Relaxed structures: TaW3Se5Te3

A uniaxial stress strained TaW3Se5Te3 along [100]. Positive strain is tensile. Indices refer to the conventional cell of the ordered crystal (Pm). The atoms and the rest of the lattice relaxed, so that the only stress is the imposed one.

TaW3Se5Te3 (Pm), -1.5% uniaxial strain along [100], relaxed in PBE+D3(BJ) (VASP):
{"group": "Pm", "cell": {"a": 5.791, "b": 3.408, "c": 13.169, "beta": 90.14}, "sites": [["Se", "1a", 0.1668, 0, 0.3843], ["Se", "1a", 0.8303, 0, 0.6129], ["Se", "1b", 0.3329, 0.5, 0.606], ["Se", "1b", 0.6669, 0.5, 0.1348], ["Se", "1b", 0.6692, 0.5, 0.3879], ["Ta", "1a", 0.1792, 0, 0.7344], ["Te", "1a", 0.1657, 0, 0.119], ["Te", "1a", 0.8301, 0, 0.8777], ["Te", "1b", 0.337, 0.5, 0.8849], ["W", "1a", 0.8273, 0, 0.2614], ["W", "1b", 0.3377, 0.5, 0.2616], ["W", "1b", 0.6569, 0.5, 0.735]]}

TaW3Se5Te3 (Pm), -0.75% uniaxial strain along [100], relaxed in PBE+D3(BJ) (VASP):
{"group": "Pm", "cell": {"a": 5.836, "b": 3.402, "c": 13.154, "beta": 90.14}, "sites": [["Se", "1a", 0.1659, 0, 0.384], ["Se", "1a", 0.8311, 0, 0.6132], ["Se", "1b", 0.3338, 0.5, 0.6063], ["Se", "1b", 0.666, 0.5, 0.1347], ["Se", "1b", 0.6684, 0.5, 0.3877], ["Ta", "1a", 0.179, 0, 0.7346], ["Te", "1a", 0.1649, 0, 0.1191], ["Te", "1a", 0.831, 0, 0.8776], ["Te", "1b", 0.338, 0.5, 0.8848], ["W", "1a", 0.8269, 0, 0.2613], ["W", "1b", 0.3379, 0.5, 0.2615], ["W", "1b", 0.6571, 0.5, 0.7351]]}

TaW3Se5Te3 (Pm), +0.75% uniaxial strain along [100], relaxed in PBE+D3(BJ) (VASP):
{"group": "Pm", "cell": {"a": 5.924, "b": 3.392, "c": 13.124, "beta": 90.13}, "sites": [["Se", "1a", 0.1645, 0, 0.3834], ["Se", "1a", 0.8323, 0, 0.6135], ["Se", "1b", 0.3356, 0.5, 0.6069], ["Se", "1b", 0.6647, 0.5, 0.1347], ["Se", "1b", 0.6672, 0.5, 0.3874], ["Ta", "1a", 0.1783, 0, 0.7348], ["Te", "1a", 0.1636, 0, 0.1195], ["Te", "1a", 0.8322, 0, 0.8776], ["Te", "1b", 0.3393, 0.5, 0.8845], ["W", "1a", 0.8263, 0, 0.2611], ["W", "1b", 0.3383, 0.5, 0.2614], ["W", "1b", 0.6577, 0.5, 0.7352]]}
